Relaxed structures: InAl2Sb3

In InAl2Sb3, every Sb atom was replaced by N or As. Each began in the structure of InAl2Sb3, and the atoms and the lattice relaxed within its symmetry.

InAl2Sb3 (I-4m2), relaxed in PBE (GPAW):
{"group": "I-4m2", "cell": {"a": 4.497, "c": 18.98}, "sites": [["Al", "4e", 0, 0, 0.3301], ["In", "2a", 0, 0, 0], ["Sb", "2d", 0, 0.5, 0.75], ["Sb", "4f", 0, 0.5, 0.0907]]}

InAl2As3 (I-4m2), relaxed in PBE (GPAW):
{"group": "I-4m2", "cell": {"a": 4.161, "c": 17.594}, "sites": [["Al", "4e", 0, 0, 0.3294], ["As", "2d", 0, 0.5, 0.75], ["As", "4f", 0, 0.5, 0.0925], ["In", "2a", 0, 0, 0]]}

InAl2As3 (I-4m2), held on the lattice of InAl2Sb3, relaxed in PBEsol (VASP):
{"group": "I-4m2", "cell": {"a": 4.453, "c": 18.751}, "sites": [["Al", "4e", 0, 0, 0.3297], ["As", "2d", 0, 0.5, 0.75], ["As", "4f", 0, 0.5, 0.0916], ["In", "2a", 0, 0, 0]]}
